Monoclinic Ni4NbGe3 from first principles

Ni4NbGe3 was derived from Ni4SiGe3 (Pm; itself made from NiGe by substitution) by replacing Si by Nb.

Method
The geometry is from LDA (VASP, 500 eV cutoff) under symmetry constraints. Values from the machine-learned potential PET-OMat-S follow a separate relaxation.

Computing times, on virtual CPUs of a shared server
Method | k-points | One run
LDA (VASP) | 7×11×7 | 3 min on 4 CPUs
LAK (VASP) | 7×11×7 | 8.8 min on 4 CPUs
PET-OMat-S | n/a | under 1 s on 1 CPU
One run is the wall time to compute the 8-atom cell from scratch, at fixed geometry with those k-points, plus any analysis of its bands, orbitals and charges, which differs between methods.

The cell's proportions changed by 38% as it relaxed. The density of states is a broadened average over interpolated bands, and can be 20% or more from the value at the Fermi level itself. The properties listed below are for a state with no moment on Ni.

Structure
The crystal is monoclinic (Pm). Its primitive cell in extended XYZ format, in Å:
8
Lattice="0.3357 5.3518 0 0 0 -3.9147 -4.8837 -0.3652 0" pbc="T T T"
Nb -0.745 3.557 0
Ni -3.226 2.482 0
Ni -1.683 2.174 -1.957
Ni -3.854 -0.175 0
Ni -0.164 5.29 -1.957
Ge -4.213 1.652 -1.957
Ge -1.573 0.773 0
Ge -2.734 4.194 -1.957

Properties
Formation energy (eV/atom): LDA gives −0.309, PET-OMat-S gives −0.227
Volume per atom (Å³): LDA gives 12.73, PET-OMat-S gives 13.55
Bulk modulus (GPa): PET-OMat-S gives 142
Density of states at E_F (states/eV per atom): LDA gives 0.60

It has no band gap in LDA, and the states at the Fermi level are mainly Ni d and Nb d.

Stability
At 0 K, PET-OMat-S finds it unstable, with imaginary vibration in a supercell of 64 atoms (down to 32i cm⁻¹).